Relaxed structures: Ga2Te5

In Ga2Te5, one Ga atom in 8 was replaced by Ge or Sn. All runs used one cell of 28 atoms, in which the atoms and the lattice relaxed.

Ge substituting for Ga in Ga2Te5 (I4/m), 1 in 8, relaxed in r2SCAN (VASP):
{"group": "I-4", "cell": {"a": 11.503, "c": 13.881}, "sites": [["Ga", "2a", 0, 0, 0], ["Ga", "2c", 0, 0.5, 0.25], ["Ga", "2d", 0, 0.5, 0.75], ["Ga", "4e", 0, 0, 0.2491], ["Ga", "4f", 0, 0.5, 0.0002], ["Ge", "2b", 0, 0, 0.5], ["Te", "8g", 0.0028, 0.675, 0.6254], ["Te", "8g", 0.0035, 0.1751, 0.8754], ["Te", "8g", 0.0039, 0.1789, 0.3689], ["Te", "8g", 0.0042, 0.6751, 0.1262], ["Te", "8g", 0.2486, 0.7508, 0.8737]]}

Ge substituting for Ga in Ga2Te5 (I4/m), 1 in 8, relaxed in PBEsol (GPAW):
{"group": "I-4", "cell": {"a": 11.095, "c": 13.657}, "sites": [["Ga", "2a", 0, 0, 0], ["Ga", "2c", 0, 0.5, 0.25], ["Ga", "2d", 0, 0.5, 0.75], ["Ga", "4e", 0, 0, 0.2489], ["Ga", "4f", 0, 0.5, 0.0004], ["Ge", "2b", 0, 0, 0.5], ["Te", "8g", 0.012, 0.6835, 0.6255], ["Te", "8g", 0.0125, 0.1866, 0.3695], ["Te", "8g", 0.0126, 0.1837, 0.8752], ["Te", "8g", 0.0128, 0.6837, 0.1267], ["Te", "8g", 0.2485, 0.7501, 0.8739]]}

Ge substituting for Ga in Ga2Te5 (I4/m), 1 in 8, relaxed in LDA (CP2K):
{"group": "I-4", "cell": {"a": 11.093, "c": 13.637}, "sites": [["Ga", "2a", 0, 0, 0], ["Ga", "2c", 0, 0.5, 0.25], ["Ga", "2d", 0, 0.5, 0.75], ["Ga", "4e", 0, 0, 0.2488], ["Ga", "4f", 0, 0.5, 0.0004], ["Ge", "2b", 0, 0, 0.5], ["Te", "8g", 0.0133, 0.6816, 0.6254], ["Te", "8g", 0.0138, 0.6818, 0.1265], ["Te", "8g", 0.0138, 0.1819, 0.8752], ["Te", "8g", 0.0139, 0.185, 0.3693], ["Te", "8g", 0.2485, 0.75, 0.8741]]}

Sn substituting for Ga in Ga2Te5 (I4/m), 1 in 8, relaxed in r2SCAN (VASP):
{"group": "I-4", "cell": {"a": 11.521, "c": 14.039}, "sites": [["Ga", "2a", 0, 0, 0], ["Ga", "2c", 0, 0.5, 0.25], ["Ga", "2d", 0, 0.5, 0.75], ["Ga", "4e", 0, 0, 0.2451], ["Ga", "4f", 0, 0.5, 0.5007], ["Sn", "2b", 0, 0, 0.5], ["Te", "8g", 0.0018, 0.6745, 0.6261], ["Te", "8g", 0.0034, 0.1755, 0.8775], ["Te", "8g", 0.0039, 0.6737, 0.1256], ["Te", "8g", 0.0045, 0.1841, 0.3585], ["Te", "8g", 0.2482, 0.2487, 0.1277]]}

Sn substituting for Ga in Ga2Te5 (I4/m), 1 in 8, relaxed in PBEsol (GPAW):
{"group": "I-4", "cell": {"a": 11.106, "c": 13.808}, "sites": [["Ga", "2a", 0, 0, 0], ["Ga", "2c", 0, 0.5, 0.25], ["Ga", "2d", 0, 0.5, 0.75], ["Ga", "4e", 0, 0, 0.2452], ["Ga", "4f", 0, 0.5, 0.5009], ["Sn", "2b", 0, 0, 0.5], ["Te", "8g", 0.0113, 0.6831, 0.6265], ["Te", "8g", 0.0123, 0.6822, 0.1259], ["Te", "8g", 0.0125, 0.184, 0.8771], ["Te", "8g", 0.0131, 0.1921, 0.3592], ["Te", "8g", 0.2486, 0.751, 0.8724]]}

Sn substituting for Ga in Ga2Te5 (I4/m), 1 in 8, relaxed in LDA (CP2K):
{"group": "I-4", "cell": {"a": 11.108, "c": 13.787}, "sites": [["Ga", "2a", 0, 0, 0], ["Ga", "2c", 0, 0.5, 0.25], ["Ga", "2d", 0, 0.5, 0.75], ["Ga", "4e", 0, 0, 0.2453], ["Ga", "4f", 0, 0.5, 0.5008], ["Sn", "2b", 0, 0, 0.5], ["Te", "8g", 0.0125, 0.6811, 0.6264], ["Te", "8g", 0.0133, 0.6805, 0.1258], ["Te", "8g", 0.0137, 0.1821, 0.877], ["Te", "8g", 0.0141, 0.19, 0.3596], ["Te", "8g", 0.2484, 0.7508, 0.8727]]}
